Tetragonal K4H3F from first principles

The starting structure is a calculated one from the Alexandria database (agm006010758).

We optimised the atoms and lattice with plane-wave r2SCAN in our DFT code, keeping the symmetry. We then ran the hybrid HSE06 (Quantum ESPRESSO) on the result. For comparison we relaxed it with PBEsol (our DFT code) and the machine-learned potential PET-MAD-S 1.6.

Computing times, on virtual CPUs of a shared AMD EPYC server
Method | k-points | One run
r2SCAN (our DFT code) | 7×7×7 | 30 s on 1 CPU
PBEsol (our DFT code) | 7×7×7 | 22 s on 1 CPU
HLE17 (VASP) | 7×7×7 | not given
r2SCAN+D3(BJ) (our DFT code) | 7×7×7 | 21 s on 1 CPU
HSE06 (Quantum ESPRESSO) | 4×4×4 | not given
HISS (our DFT code) | 4×4×4 | 39 s on 1 CPU
HSE06+BSE (VASP) | 6×6×6 | not given
PET-MAD-S 1.6 | n/a | under 1 s on 1 CPU
One run is the wall time to compute the 8-atom cell from scratch, at fixed geometry with those k-points, plus any analysis of its bands, orbitals and charges, which differs between methods. The time of a method with +BSE in its name includes its semilocal bands and screening, but not the run whose gap it borrows.

Band gap (eV): r2SCAN gives 4.14, HSE06 gives 4.77, PBEsol gives 3.52
Formation energy (eV/atom): r2SCAN gives −0.944, PBEsol gives −0.840, PET-MAD-S 1.6 gives −0.957
Volume per atom (Å³): r2SCAN gives 21.35, PBEsol gives 20.90, PET-MAD-S 1.6 gives 21.13
Mean static permittivity: r2SCAN gives 6.9, PBEsol gives 7.7
Bulk modulus (GPa): PBEsol gives 18, PET-MAD-S 1.6 gives 18
Harmonic-mean electron mass (m_e): r2SCAN gives 0.809, PBEsol gives 0.796
Harmonic-mean hole mass (m_e): r2SCAN gives 1.30, PBEsol gives 1.15
Long-wavelength refractive index: r2SCAN gives 1.55, PBEsol gives 1.62

In r2SCAN the valence edge is mainly H s. HLE17 in the program VASP disagrees on the harmonic-mean hole mass, giving 4.36 m_e. Excitons were added by the Bethe-Salpeter equation (HSE06+BSE, in VASP), on PBEsol bands moved rigidly to the gap of HSE06. In tests, such excitons' binding energies lay up to 35% above those of published calculations. The ions are held still. In a polar crystal their screening weakens the real binding, at times severalfold if it is well under 1 eV. The equation's k-mesh and limited bands can put its refractive index 5% off, or 10% near the absorption edge. HSE06's gap is often 1 to 3 eV too narrow in a wide-gap crystal, and about 1 eV in a thin film, which puts the excitons too low by as much, and an index up to 15% too high. In HSE06+BSE, the lowest direct exciton's binding energy is 1.07 eV, the lowest bright exciton's energy is 3.71 eV and the mean refractive index at 589 nm is 1.86. The binding energy counts from the smallest direct gap, and that exciton is bright.

At 0 K, r2SCAN finds no imaginary vibration at the zone centre.

The crystal is tetragonal (I4/mmm). Its primitive cell in POSCAR format:
K4H3F
1.0
-2.7696 2.7696 5.5664
2.7696 -2.7696 5.5664
2.7696 2.7696 -5.5664
H F K
3 1 4
Direct
0 0 0
0.75 0.25 0.5
0.25 0.75 0.5
0.5 0.5 0
0.5 0 0.5
0 0.5 0.5
0.2613 0.2613 0
0.7387 0.7387 0